Relaxed structures: MgCdSn2O4

In MgCdSn2O4, every Sn atom was replaced by Zn, Ge or Pb. Each began in the structure of MgCdSn2O4, and the atoms and the lattice relaxed within its symmetry.

MgCdSn2O4 (Pm), unstable to distortion according to a learned potential, relaxed in r2SCAN (VASP):
{"group": "Pm", "cell": {"a": 5.083, "b": 3.531, "c": 7.647, "beta": 103.83}, "sites": [["Cd", "1b", 0.8445, 0.5, 0.0553], ["Mg", "1a", 0.8476, 0, 0.7229], ["O", "1a", 0.0876, 0, 0.9723], ["O", "1a", 0.528, 0, 0.4879], ["O", "1b", 0.2528, 0.5, 0.2601], ["O", "1b", 0.6862, 0.5, 0.7594], ["Sn", "1a", 0.4273, 0, 0.1831], ["Sn", "1b", 0.326, 0.5, 0.5591]]}

MgCdSn2O4 (Pm), unstable to distortion according to a learned potential, relaxed in PBE (VASP):
{"group": "Pm", "cell": {"a": 5.153, "b": 3.596, "c": 7.747, "beta": 103.73}, "sites": [["Cd", "1b", 0.8475, 0.5, 0.0543], ["Mg", "1a", 0.8431, 0, 0.7244], ["O", "1a", 0.0841, 0, 0.9729], ["O", "1a", 0.5296, 0, 0.4883], ["O", "1b", 0.2521, 0.5, 0.2598], ["O", "1b", 0.6899, 0.5, 0.7587], ["Sn", "1a", 0.426, 0, 0.1825], ["Sn", "1b", 0.3276, 0.5, 0.5589]]}

MgCdGe2O4 (Pm), unstable to distortion according to a learned potential, relaxed in PBE (VASP):
{"group": "Pm", "cell": {"a": 4.949, "b": 3.15, "c": 7.681, "beta": 97.86}, "sites": [["Cd", "1b", 0.788, 0.5, 0.0599], ["Ge", "1a", 0.3563, 0, 0.163], ["Ge", "1b", 0.3922, 0.5, 0.5811], ["Mg", "1a", 0.9098, 0, 0.7159], ["O", "1a", 0.0966, 0, 0.9691], ["O", "1a", 0.5584, 0, 0.4889], ["O", "1b", 0.2079, 0.5, 0.2594], ["O", "1b", 0.6909, 0.5, 0.7627]]}

MgCdGe2O4 (Pm), held on the lattice of MgCdSn2O4, relaxed in r2SCAN (VASP):
{"group": "Pm", "cell": {"a": 5.084, "b": 3.53, "c": 7.649, "beta": 103.84}, "sites": [["Cd", "1b", 0.8224, 0.5, 0.0605], ["Ge", "1a", 0.3917, 0, 0.1871], ["Ge", "1b", 0.3678, 0.5, 0.5496], ["Mg", "1a", 0.8604, 0, 0.7246], ["O", "1a", 0.0741, 0, 0.9957], ["O", "1a", 0.5189, 0, 0.4774], ["O", "1b", 0.2684, 0.5, 0.2621], ["O", "1b", 0.6962, 0.5, 0.7429]]}

MgCdGe2O4 (Pm), held on the lattice of MgCdSn2O4, relaxed in PBE (VASP):
{"group": "Pm", "cell": {"a": 5.154, "b": 3.596, "c": 7.748, "beta": 103.73}, "sites": [["Cd", "1b", 0.8304, 0.5, 0.06], ["Ge", "1a", 0.3934, 0, 0.1864], ["Ge", "1b", 0.3665, 0.5, 0.5483], ["Mg", "1a", 0.8497, 0, 0.7255], ["O", "1a", 0.0727, 0, 0.9954], ["O", "1a", 0.5218, 0, 0.4785], ["O", "1b", 0.2674, 0.5, 0.2621], ["O", "1b", 0.6981, 0.5, 0.7439]]}
